Crystal record: VWZn (P3m1)

This crystal was built from VWAl (P3m1) by replacing Al by Zn.

We optimised the atoms and lattice with plane-wave r2SCAN in VASP, keeping the symmetry. We then ran the hybrid HSE06 (VASP) and RPA@r2SCAN (VASP) on the result. For comparison we relaxed it with the machine-learned potential MACE-MPA-0.

Computing times, on virtual CPUs of a shared Intel Xeon server
Method | k-points | One run
r2SCAN (VASP) | 9×9×13 | not given
r2SCAN (GPAW) | 9×9×13 | 2.9 min on 2 CPUs
MS-PBEl (VASP) | 9×9×13 | not given
HSE06 (VASP) | 8×8×12 | not given
RPA@r2SCAN (VASP) | n/a | not given
MACE-MPA-0 | n/a | under 1 s on 1 CPU
PBEsol+DMFT (w2dynamics) | 24×16×16 | not given
One run is the wall time to compute the 3-atom cell from scratch, at fixed geometry with those k-points, plus any analysis of its bands, orbitals and charges, which differs between methods. HSE06 (VASP) takes its exact exchange from every second k-point along each axis. The RPA's time for a cell covers about twenty starts of its program, on the primitive cell and several k-meshes, which count as one run. DMFT's k-points and times are for primitive cells, which can have fewer atoms, and one run covers its bands and all the iterations of its loop.

The RPA's numerical error is about 5 meV per atom in a crystal with a clear gap and 15 in one without, or at times three times that, so it doesn't resolve smaller differences. The Fermi velocity is from interpolated bands, which at times puts it 10 to 20% too low. HSE06 tends to make a metal's bands too wide and its moments too large, so a GGA is often nearer to measurement. The density of states is a broadened average over interpolated bands, and can be 20% or more from the value at the Fermi level itself.

The crystal is trigonal, P3m1 (No. 156), with a = 4.404 Å, c = 2.568 Å. Its sites are Zn 1c (2/3, 1/3, 0.656); V 1a (0, 0, 0.974); W 1b (1/3, 2/3, 0.293).

Property | Method and value
Formation energy (eV/atom) | r2SCAN gives 0.137, RPA@r2SCAN gives 0.155, MACE-MPA-0 gives 0.132
Volume per atom (Å³) | r2SCAN gives 14.38, MACE-MPA-0 gives 14.58
Bulk modulus (GPa) | MACE-MPA-0 gives 183
Density of states at E_F (states/eV per atom) | r2SCAN gives 0.73, HSE06 gives 0.47
Mean Fermi velocity (10⁵ m/s) | r2SCAN gives 3.1, HSE06 gives 3.8

It has no band gap in r2SCAN, and the states at the Fermi level are mainly V d and W d. It has none in HSE06 either. Dynamical mean-field theory (PBEsol+DMFT in w2dynamics; U = 4.9 eV and J = 0.64 eV on V d) describes the paramagnet at 600 K. Such results depend on U and J. The paramagnet is a Fermi liquid. It has a mass enhancement of 1.2 and no large unscreened d moment.

At 0 K, MACE-MPA-0 finds no imaginary vibration in a supercell of 48 atoms. In r2SCAN it is unstable against its elements.